Relaxed structures: Mg3Ir2PdIn3

The outermost plane of In on both faces of a (10-10) film of Mg3Ir2PdIn3 was replaced by Al, Ga or Hg. The film has 18 atoms in its cell. They relaxed, at the in-plane lattice that an earlier step gave it.

A (10-10) film of Mg3Ir2PdIn3, about 13 Å thick (on the ordered crystal's own axes), relaxed in PBEsol:
18
Lattice="3.1229 0 0 0 7.6736 0 0 0 24.7536" pbc="T T F"
Mg 0 5.574 6.536
In 1.561 2.574 6.78
Ir 1.561 7.632 7.084
Pd 0 3.752 8.825
Mg 0 0.845 9.126
In 1.561 5.989 9.182
In 1.561 2.782 10.885
Ir 1.561 0.016 11.329
Mg 0 5.368 11.703
Mg 0 1.531 13.05
Ir 1.561 3.853 13.425
In 1.561 6.619 13.869
In 1.561 2.152 15.572
Mg 0 4.682 15.628
Pd 0 7.589 15.928
Ir 1.561 3.795 17.67
In 1.561 6.41 17.973
Mg 0 1.737 18.218

A (10-10) film of Mg3Ir2PdIn3, about 13 Å thick (on the ordered crystal's own axes), with Al for the outermost In, relaxed in PBEsol:
18
Lattice="3.1229 0 0 0 7.6736 0 0 0 24.6809" pbc="T T F"
Mg 0 5.604 6.472
Ir 1.561 7.639 7.11
Al 1.561 2.348 7.158
Pd 0 3.738 8.531
Mg 0 0.808 9.182
In 1.561 5.965 9.212
In 1.561 2.902 10.746
Ir 1.561 0.057 11.329
Mg 0 5.47 11.764
Mg 0 1.633 12.917
Ir 1.561 3.893 13.352
In 1.561 6.739 13.935
In 1.561 2.129 15.469
Mg 0 4.645 15.499
Pd 0 7.575 16.15
Al 1.561 6.185 17.523
Ir 1.561 3.802 17.571
Mg 0 1.767 18.209

A (10-10) film of Mg3Ir2PdIn3, about 13 Å thick (on the ordered crystal's own axes), with Ga for the outermost In, relaxed in PBEsol:
18
Lattice="3.1229 0 0 0 7.6736 0 0 0 24.6809" pbc="T T F"
Mg 0 5.602 6.519
Ga 1.561 2.373 7.121
Ir 1.561 7.642 7.097
Pd 0 3.742 8.611
Mg 0 0.819 9.16
In 1.561 5.969 9.195
In 1.561 2.878 10.778
Ir 1.561 0.056 11.315
Mg 0 5.451 11.737
Mg 0 1.614 12.944
Ir 1.561 3.893 13.366
In 1.561 6.714 13.903
In 1.561 2.132 15.486
Mg 0 4.656 15.52
Pd 0 7.578 16.07
Ir 1.561 3.806 17.584
Ga 1.561 6.21 17.56
Mg 0 1.766 18.161

A (10-10) film of Mg3Ir2PdIn3, about 13 Å thick (on the ordered crystal's own axes), with Hg for the outermost In, relaxed in PBEsol:
18
Lattice="3.1229 0 0 0 7.6736 0 0 0 24.6809" pbc="T T F"
Mg 0 5.518 6.543
Hg 1.561 2.626 6.762
Ir 1.561 7.589 7.05
Pd 0 3.774 8.851
Mg 0 0.867 9.045
In 1.561 6 9.151
In 1.561 2.773 10.869
Ir 1.561 0.023 11.281
Mg 0 5.36 11.654
Mg 0 1.524 13.027
Ir 1.561 3.86 13.4
In 1.561 6.61 13.812
In 1.561 2.163 15.53
Mg 0 4.704 15.636
Pd 0 7.611 15.83
Ir 1.561 3.752 17.631
Hg 1.561 6.463 17.919
Mg 0 1.682 18.138
